Monoclinic Sc5YN6 from first principles

This crystal was derived from Sc5AlN6 (C2/m; itself made from ScN by substitution) by replacing Al by Y.

Method
VASP relaxed the cell in PBE, with PBE PAW potentials (N, Sc_sv, Y_sv), a 520 eV cutoff, Gaussian smearing of 0.02 eV. That geometry also served for r2SCAN (Quantum ESPRESSO). A copy was also relaxed with the machine-learned potential PET-MAD-S 1.6+D3(BJ).

Computing times, on virtual CPUs of a shared server
Method | k-points | One run
PBE (VASP) | 9×9×5 | not given
r2SCAN (Quantum ESPRESSO) | 9×9×5 | 37 min on 16 CPUs
PET-MAD-S 1.6+D3(BJ) | n/a | under 1 s on 1 CPU
One run is the wall time to compute the 12-atom cell from scratch, at fixed geometry with those k-points, plus any analysis of its bands, orbitals and charges, which differs between methods.

Properties
Band gap (eV): PBE gives 0.00, r2SCAN gives 0.41
Formation energy (eV/atom): PBE gives −1.853, PET-MAD-S 1.6+D3(BJ) gives −2.237
Volume per atom (Å³): PBE gives 12.08, PET-MAD-S 1.6+D3(BJ) gives 11.68
Bulk modulus (GPa): PET-MAD-S 1.6+D3(BJ) gives 190

It has no band gap in PBE.

Stability
At 0 K, PET-MAD-S 1.6+D3(BJ) finds no imaginary vibration in a supercell of 24 atoms.

Structure
The crystal is monoclinic (C2/m). Its primitive cell in POSCAR format:
Sc5YN6
1.0
8.4266 -1.6219 -0.0022
8.4266 1.6219 -0.0022
-1.8739 0 5.3015
N Y Sc
6 1 5
Direct
0.2507 0.2507 0.7545
0.912 0.912 0.7365
0.5854 0.5854 0.7439
0.7493 0.7493 0.2455
0.4146 0.4146 0.2561
0.088 0.088 0.2635
0.5 0.5 0
0.169 0.169 0.0002
0.831 0.831 0.9998
0.6679 0.6679 0.5035
0.3321 0.3321 0.4965
0 0 0.5

Y has 6 N at 2.35 to 2.36 Å; Sc has 6 N at 2.24 to 2.32 Å.